Relaxed structures: In3NPAs

One point defect at a time was put into In3NPAs: N vacancy; P-on-N antisite; As vacancy. The perfect cell has 24 atoms. Its lattice was held, and the atoms relaxed.

A neutral N vacancy in In3NPAs (P3m1), 24-atom cell, relaxed in PBE (VASP):
{"group": "P3m1", "cell": {"a": 8.087, "c": 10.071}, "sites": [["As", "1b", "1/3", "2/3", 0.323], ["As", "3d", 0.3323, 0.1662, 0.3111], ["In", "1a", 0, 0, 0.8295], ["In", "1b", "1/3", "2/3", 0.0512], ["In", "1c", "2/3", "1/3", 0.4258], ["In", "3d", 0.0051, 0.5026, 0.7705], ["In", "3d", 0.164, 0.3279, 0.4314], ["In", "3d", 0.3649, 0.1825, 0.0424], ["N", "3d", 0.501, 0.002, 0.9907], ["P", "1c", "2/3", "1/3", 0.6789], ["P", "3d", 0.1578, 0.3156, 0.686]]}

A neutral P-on-N antisite in In3NPAs (P3m1), 24-atom cell, relaxed in r2SCAN (VASP):
{"group": "P3m1", "cell": {"a": 8.008, "c": 9.941}, "sites": [["As", "1b", "1/3", "2/3", 0.3104], ["As", "3d", 0.3426, 0.1713, 0.3222], ["In", "1a", 0, 0, 0.7501], ["In", "1b", "1/3", "2/3", 0.0507], ["In", "1c", "2/3", "1/3", 0.4427], ["In", "3d", 0.0026, 0.5013, 0.7792], ["In", "3d", 0.1679, 0.3358, 0.4203], ["In", "3d", 0.3652, 0.1826, 0.0583], ["N", "3d", 0.5017, 0.0034, 0.9974], ["P", "1a", 0, 0, 0.001], ["P", "1c", "2/3", "1/3", 0.6922], ["P", "3d", 0.1704, 0.3409, 0.6735]]}

A neutral P-on-N antisite in In3NPAs (P3m1), 24-atom cell, relaxed in PBE (VASP):
{"group": "P3m1", "cell": {"a": 8.087, "c": 10.071}, "sites": [["As", "1b", "1/3", "2/3", 0.3111], ["As", "3d", 0.3425, 0.1712, 0.3218], ["In", "1a", 0, 0, 0.7511], ["In", "1b", "1/3", "2/3", 0.0504], ["In", "1c", "2/3", "1/3", 0.4428], ["In", "3d", 0.0022, 0.5011, 0.779], ["In", "3d", 0.1677, 0.3355, 0.4218], ["In", "3d", 0.3653, 0.1826, 0.0574], ["N", "3d", 0.5021, 0.0042, 0.9966], ["P", "1a", 0, 0, 0.0011], ["P", "1c", "2/3", "1/3", 0.6914], ["P", "3d", 0.1703, 0.3406, 0.6741]]}

A neutral As vacancy in In3NPAs (P3m1), 24-atom cell, relaxed in r2SCAN (VASP):
{"group": "P3m1", "cell": {"a": 8.008, "c": 9.941}, "sites": [["As", "3d", 0.5046, 0.0092, 0.3225], ["In", "1a", 0, 0, 0.0318], ["In", "1b", "1/3", "2/3", 0.4204], ["In", "1c", "2/3", "1/3", 0.7721], ["In", "3d", 0.1674, 0.3347, 0.78], ["In", "3d", 0.2878, 0.1439, 0.4231], ["In", "3d", 0.5021, 0.0042, 0.0556], ["N", "1c", "2/3", "1/3", 0.9926], ["N", "3d", 0.1652, 0.3304, 0.0013], ["P", "1b", "1/3", "2/3", 0.6804], ["P", "3d", 0.3296, 0.1648, 0.6796]]}

A neutral As vacancy in In3NPAs (P3m1), 24-atom cell, relaxed in PBE (VASP):
{"group": "P3m1", "cell": {"a": 8.087, "c": 10.071}, "sites": [["As", "3d", 0.5048, 0.0097, 0.3226], ["In", "1a", 0, 0, 0.0289], ["In", "1b", "1/3", "2/3", 0.4204], ["In", "1c", "2/3", "1/3", 0.7728], ["In", "3d", 0.1676, 0.3352, 0.7796], ["In", "3d", 0.2884, 0.1442, 0.4252], ["In", "3d", 0.5021, 0.0043, 0.0552], ["N", "1c", "2/3", "1/3", 0.9923], ["N", "3d", 0.1655, 0.331, 0], ["P", "1b", "1/3", "2/3", 0.6797], ["P", "3d", 0.3299, 0.165, 0.6806]]}
